Relaxed structures: TaPt9Cu2

One point defect at a time was put into TaPt9Cu2: Cu vacancy; Ta-on-Cu antisite; Pt vacancy (site 1 of 4). The perfect cell has 24 atoms. Its lattice was held, and the atoms relaxed.

A neutral Cu vacancy in TaPt9Cu2 (P4/mmm), 24-atom cell, relaxed in r2SCAN:
{"group": "I4mm", "cell": {"a": 5.534, "c": 23.242}, "sites": [["Cu", "2a", 0, 0, 0.1703], ["Cu", "2a", 0, 0, 0.3297], ["Cu", "2a", 0, 0, 0.6709], ["Pt", "4b", 0, 0.5, 0.1679], ["Pt", "4b", 0, 0.5, 0.333], ["Pt", "4b", 0, 0.5, 0.4995], ["Pt", "8c", 0.249, 0.249, 0.7515], ["Pt", "8c", 0.2496, 0.2496, 0.5836], ["Pt", "8c", 0.25, 0.25, 0.415], ["Ta", "2a", 0, 0, 0.4989], ["Ta", "2a", 0, 0, 0.999]]}

A neutral Cu vacancy in TaPt9Cu2 (P4/mmm), 24-atom cell, relaxed in PBEsol:
{"group": "I4mm", "cell": {"a": 5.501, "c": 23.142}, "sites": [["Cu", "2a", 0, 0, 0.1702], ["Cu", "2a", 0, 0, 0.3299], ["Cu", "2a", 0, 0, 0.6708], ["Pt", "4b", 0, 0.5, 0.168], ["Pt", "4b", 0, 0.5, 0.3329], ["Pt", "4b", 0, 0.5, 0.4996], ["Pt", "8c", 0.249, 0.249, 0.7515], ["Pt", "8c", 0.2496, 0.2496, 0.5838], ["Pt", "8c", 0.2499, 0.2499, 0.9147], ["Ta", "2a", 0, 0, 0.4989], ["Ta", "2a", 0, 0, 0.999]]}

A neutral Ta-on-Cu antisite in TaPt9Cu2 (P4/mmm), 24-atom cell, relaxed in r2SCAN:
{"group": "I4mm", "cell": {"a": 5.534, "c": 23.242}, "sites": [["Cu", "2a", 0, 0, 0.1675], ["Cu", "2a", 0, 0, 0.3305], ["Cu", "2a", 0, 0, 0.6688], ["Pt", "4b", 0, 0.5, 0.1669], ["Pt", "4b", 0, 0.5, 0.3332], ["Pt", "4b", 0, 0.5, 0.4999], ["Pt", "8c", 0.2496, 0.2496, 0.9166], ["Pt", "8c", 0.2498, 0.2498, 0.0839], ["Pt", "8c", 0.25, 0.25, 0.2496], ["Ta", "2a", 0, 0, 0.001], ["Ta", "2a", 0, 0, 0.5041], ["Ta", "2a", 0, 0, 0.8276]]}

A neutral Ta-on-Cu antisite in TaPt9Cu2 (P4/mmm), 24-atom cell, relaxed in PBEsol:
{"group": "I4mm", "cell": {"a": 5.501, "c": 23.142}, "sites": [["Cu", "2a", 0, 0, 0.1675], ["Cu", "2a", 0, 0, 0.3305], ["Cu", "2a", 0, 0, 0.6688], ["Pt", "4b", 0, 0.5, 0], ["Pt", "4b", 0, 0.5, 0.167], ["Pt", "4b", 0, 0.5, 0.333], ["Pt", "8c", 0.2499, 0.2499, 0.9165], ["Pt", "8c", 0.2499, 0.2499, 0.0842], ["Pt", "8c", 0.2499, 0.2499, 0.2494], ["Ta", "2a", 0, 0, 0.001], ["Ta", "2a", 0, 0, 0.5039], ["Ta", "2a", 0, 0, 0.8281]]}

A neutral Pt vacancy (site 1 of 4) in TaPt9Cu2 (P4/mmm), 24-atom cell, relaxed in r2SCAN:
{"group": "I4/mmm", "cell": {"a": 5.534, "c": 23.242}, "sites": [["Cu", "8g", 0, 0.5, 0.1686], ["Pt", "2b", 0, 0, 0.5], ["Pt", "4e", 0, 0, 0.1659], ["Pt", "4e", 0, 0, 0.3332], ["Pt", "8f", 0.25, 0.25, 0.25], ["Pt", "16m", 0.2449, 0.2449, 0.0812], ["Ta", "4c", 0, 0.5, 0]]}

A neutral Pt vacancy (site 1 of 4) in TaPt9Cu2 (P4/mmm), 24-atom cell, relaxed in PBEsol:
{"group": "I4/mmm", "cell": {"a": 5.501, "c": 23.142}, "sites": [["Cu", "8g", 0, 0.5, 0.1685], ["Pt", "2b", 0, 0, 0.5], ["Pt", "4e", 0, 0, 0.1661], ["Pt", "4e", 0, 0, 0.3331], ["Pt", "8f", 0.25, 0.25, 0.25], ["Pt", "16m", 0.2452, 0.2452, 0.0816], ["Ta", "4c", 0, 0.5, 0]]}
